Relaxed structures: NaBiS2

In NaBiS2, a fraction x of the S atoms was replaced by O. Every composition used one cell of 8 atoms with 4 of these sites, and the atoms and the lattice relaxed.

NaBiS2 (I41/amd), unstable to distortion according to a learned potential, relaxed in r2SCAN (VASP):
{"group": "I4_1/amd", "origin": 2, "cell": {"a": 5.658, "c": 11.659}, "sites": [["Bi", "4b", 0, 0.25, 0.375], ["Na", "4a", 0, 0.25, 0.875], ["S", "8e", 0, 0.25, 0.1338]]}

Na2Bi2S3O (Imm2), unstable to distortion according to a learned potential, relaxed in PBE (VASP):
{"group": "Imm2", "cell": {"a": 5.506, "b": 5.616, "c": 11.543}, "sites": [["Bi", "2a", 0, 0, 0.4988], ["Bi", "2b", 0, 0.5, 0.2225], ["Na", "2a", 0, 0, 0.9995], ["Na", "2b", 0, 0.5, 0.7513], ["O", "2b", 0, 0.5, 0.0311], ["S", "2a", 0, 0, 0.2593], ["S", "2a", 0, 0, 0.7436], ["S", "2b", 0, 0.5, 0.4939]]}

NaBiSO (I41md), unstable to distortion according to a learned potential, relaxed in PBE (VASP):
{"group": "I4_1md", "cell": {"a": 5.42, "c": 10.744}, "sites": [["Bi", "4a", 0, 0, 0.2809], ["Na", "4a", 0, 0, 0.7312], ["O", "4a", 0, 0, 0.4874], ["S", "4a", 0, 0, 0.0004]]}

NaBiO2 (I41/amd), unstable to distortion according to a learned potential, relaxed in r2SCAN (VASP):
{"group": "I4_1/amd", "origin": 2, "cell": {"a": 4.796, "c": 10.212}, "sites": [["Bi", "4b", 0, 0.25, 0.375], ["Na", "4a", 0, 0.25, 0.875], ["O", "8e", 0, 0.25, 0.1389]]}

NaBiO2 (I41/amd), unstable to distortion according to a learned potential, relaxed in PBE (VASP):
{"group": "I4_1/amd", "origin": 2, "cell": {"a": 4.833, "c": 10.484}, "sites": [["Bi", "4b", 0, 0.25, 0.375], ["Na", "4a", 0, 0.25, 0.875], ["O", "8e", 0, 0.25, 0.1433]]}
